Relaxed structures: Ru3Si

In Ru3Si, every Ru atom was replaced by Cu, Rh or Ir. Each began in the structure of Ru3Si, and the atoms and the lattice relaxed within its symmetry.

Ru3Si (P4/mmm), relaxed in PBEsol (our DFT code):
{"group": "P4/mmm", "cell": {"a": 2.799, "c": 6.569}, "sites": [["Ru", "1a", 0, 0, 0], ["Ru", "2h", 0.5, 0.5, 0.2786], ["Si", "1b", 0, 0, 0.5]]}

Ru3Si (P4/mmm), relaxed in LDA (Quantum ESPRESSO):
{"group": "P4/mmm", "cell": {"a": 2.781, "c": 6.533}, "sites": [["Ru", "1a", 0, 0, 0], ["Ru", "2h", 0.5, 0.5, 0.2784], ["Si", "1b", 0, 0, 0.5]]}

Ru3Si (P4/mmm), relaxed in r2SCAN (our DFT code):
{"group": "P4/mmm", "cell": {"a": 2.809, "c": 6.588}, "sites": [["Ru", "1a", 0, 0, 0], ["Ru", "2h", 0.5, 0.5, 0.2801], ["Si", "1b", 0, 0, 0.5]]}

Ru3Si (P4/mmm), relaxed in HSE06 (our DFT code):
{"group": "P4/mmm", "cell": {"a": 2.793, "c": 6.547}, "sites": [["Ru", "1a", 0, 0, 0], ["Ru", "2h", 0.5, 0.5, 0.2805], ["Si", "1b", 0, 0, 0.5]]}

Cu3Si (P4/mmm), relaxed in PBEsol (our DFT code):
{"group": "P4/mmm", "cell": {"a": 2.571, "c": 7.128}, "sites": [["Cu", "1a", 0, 0, 0], ["Cu", "2h", 0.5, 0.5, 0.2507], ["Si", "1b", 0, 0, 0.5]]}

Cu3Si (P4/mmm), relaxed in LDA (Quantum ESPRESSO):
{"group": "P4/mmm", "cell": {"a": 2.539, "c": 7.055}, "sites": [["Cu", "1a", 0, 0, 0], ["Cu", "2h", 0.5, 0.5, 0.2498], ["Si", "1b", 0, 0, 0.5]]}

Cu3Si (P4/mmm), relaxed in r2SCAN (our DFT code):
{"group": "P4/mmm", "cell": {"a": 2.556, "c": 7.238}, "sites": [["Cu", "1a", 0, 0, 0], ["Cu", "2h", 0.5, 0.5, 0.2518], ["Si", "1b", 0, 0, 0.5]]}

Cu3Si (P4/mmm), relaxed in HSE06 (our DFT code):
{"group": "P4/mmm", "cell": {"a": 2.606, "c": 7.256}, "sites": [["Cu", "1a", 0, 0, 0], ["Cu", "2h", 0.5, 0.5, 0.2524], ["Si", "1b", 0, 0, 0.5]]}

Rh3Si (P4/mmm), spin-polarized, relaxed in LDA (Quantum ESPRESSO) (doubtful):
{"group": "P4/mmm", "cell": {"a": 2.764, "c": 6.739}, "sites": [["Rh", "1a", 0, 0, 0], ["Rh", "2h", 0.5, 0.5, 0.2864], ["Si", "1b", 0, 0, 0.5]]}

Rh3Si (P4/mmm), spin-polarized, relaxed in r2SCAN (our DFT code) (doubtful):
{"group": "P4/mmm", "cell": {"a": 2.801, "c": 6.806}, "sites": [["Rh", "1a", 0, 0, 0], ["Rh", "2h", 0.5, 0.5, 0.2894], ["Si", "1b", 0, 0, 0.5]]}

Rh3Si (P4/mmm), spin-polarized, relaxed in HSE06 (our DFT code) (doubtful):
{"group": "P4/mmm", "cell": {"a": 2.801, "c": 6.793}, "sites": [["Rh", "1a", 0, 0, 0], ["Rh", "2h", 0.5, 0.5, 0.2904], ["Si", "1b", 0, 0, 0.5]]}

Ir3Si (P4/mmm), relaxed in LDA (Quantum ESPRESSO):
{"group": "P4/mmm", "cell": {"a": 2.763, "c": 6.965}, "sites": [["Ir", "1a", 0, 0, 0], ["Ir", "2h", 0.5, 0.5, 0.2805], ["Si", "1b", 0, 0, 0.5]]}

Ir3Si (P4/mmm), relaxed in r2SCAN (our DFT code):
{"group": "P4/mmm", "cell": {"a": 2.79, "c": 6.997}, "sites": [["Ir", "1a", 0, 0, 0], ["Ir", "2h", 0.5, 0.5, 0.2841], ["Si", "1b", 0, 0, 0.5]]}

Ir3Si (P4/mmm), relaxed in HSE06 (our DFT code):
{"group": "P4/mmm", "cell": {"a": 2.796, "c": 6.89}, "sites": [["Ir", "1a", 0, 0, 0], ["Ir", "2h", 0.5, 0.5, 0.2871], ["Si", "1b", 0, 0, 0.5]]}

Cu3Si (P4/mmm), held on the lattice of Ru3Si, relaxed in PBEsol (our DFT code):
{"group": "P4/mmm", "cell": {"a": 2.799, "c": 6.57}, "sites": [["Cu", "1a", 0, 0, 0], ["Cu", "2h", 0.5, 0.5, 0.2505], ["Si", "1b", 0, 0, 0.5]]}

Cu3Si (P4/mmm), held on the lattice of Ru3Si, relaxed in LDA (Quantum ESPRESSO):
{"group": "P4/mmm", "cell": {"a": 2.781, "c": 6.533}, "sites": [["Cu", "1a", 0, 0, 0], ["Cu", "2h", 0.5, 0.5, 0.2483], ["Si", "1b", 0, 0, 0.5]]}

Cu3Si (P4/mmm), held on the lattice of Ru3Si, relaxed in r2SCAN (our DFT code):
{"group": "P4/mmm", "cell": {"a": 2.809, "c": 6.588}, "sites": [["Cu", "1a", 0, 0, 0], ["Cu", "2h", 0.5, 0.5, 0.2512], ["Si", "1b", 0, 0, 0.5]]}

Cu3Si (P4/mmm), held on the lattice of Ru3Si, relaxed in HSE06 (our DFT code):
{"group": "P4/mmm", "cell": {"a": 2.792, "c": 6.548}, "sites": [["Cu", "1a", 0, 0, 0], ["Cu", "2h", 0.5, 0.5, 0.253], ["Si", "1b", 0, 0, 0.5]]}
